Crystal record: K2GeMoN4 (I-4)

K2GeMoN4 was built from Na2GeMoN4 (I-4) by replacing Na by K.

The geometry is from HSE06 (our DFT code, 420 eV cutoff) under symmetry constraints. Single-point runs followed with RPA@r2SCAN (VASP). Values from r2SCAN (our DFT code) and the machine-learned potential MACE-MPA-0 follow a separate relaxation.

Computing times, on virtual CPUs of a shared Intel Xeon server
Method | k-points | One run
HSE06 (our DFT code) | 3×3×3 | 64 s on 1 CPU
r2SCAN (our DFT code) | 6×6×6 | 2.1 min on 1 CPU
r2SCAN+rVV10 (our DFT code) | 6×6×6 | 3.1 min on 2 CPUs
DD-r2SCANH (VASP) | 4×4×4 | not given
RPA@r2SCAN (VASP) | n/a | not given
MACE-MPA-0 | n/a | under 1 s on 1 CPU
One run is the wall time to compute the 8-atom cell from scratch, at fixed geometry with those k-points, plus any analysis of its bands, orbitals and charges, which differs between methods. One run of DD-r2SCANH (VASP) leaves out the run for its permittivity. Semilocal runs correct the energies, forces and stresses of HSE06 (our DFT code) for a coarse k-mesh, and a single run's time leaves them out. The RPA's time for a cell covers about twenty starts of its program, on the primitive cell and several k-meshes, which count as one run.

The RPA's numerical error is about 5 meV per atom in a crystal with a clear gap and 15 in one without, or at times three times that, so it doesn't resolve smaller differences. The HSE06 k-mesh is coarse, which can put its gap about 0.05 eV off.

Tetragonal, I-4 (No. 82), with a = 5.694 Å, c = 8.187 Å
N 8g (0.095, 0.250, 0.375)
K 2a (0, 0, 0), 2d (1/2, 0, 1/4)
Ge 2b (0, 0, 1/2)
Mo 2c (0, 1/2, 1/4)

K has 4 N at 2.90 Å; Ge has 4 N at 1.83 Å; Mo has 4 N at 1.83 Å.

Band gap (eV): HSE06 gives 3.26, r2SCAN gives 2.36
Formation energy (eV/atom): HSE06 gives −0.316, r2SCAN gives −0.474, RPA@r2SCAN gives −0.311, MACE-MPA-0 gives −0.369
Volume per atom (Å³): HSE06 gives 16.59, r2SCAN gives 16.55, MACE-MPA-0 gives 17.35
Bulk modulus (GPa): MACE-MPA-0 gives 53
Harmonic-mean electron mass (m_e): r2SCAN gives 1.121
Harmonic-mean hole mass (m_e): r2SCAN gives 1.41
Shear modulus (GPa): MACE-MPA-0 gives 18
Debye temperature from elasticity (K): MACE-MPA-0 gives 290

In HSE06 the gap is indirect.

At 0 K, HSE06 finds no imaginary vibration at the zone centre, though MACE-MPA-0 finds it unstable, with imaginary vibration in a supercell of 64 atoms (down to 54i cm⁻¹).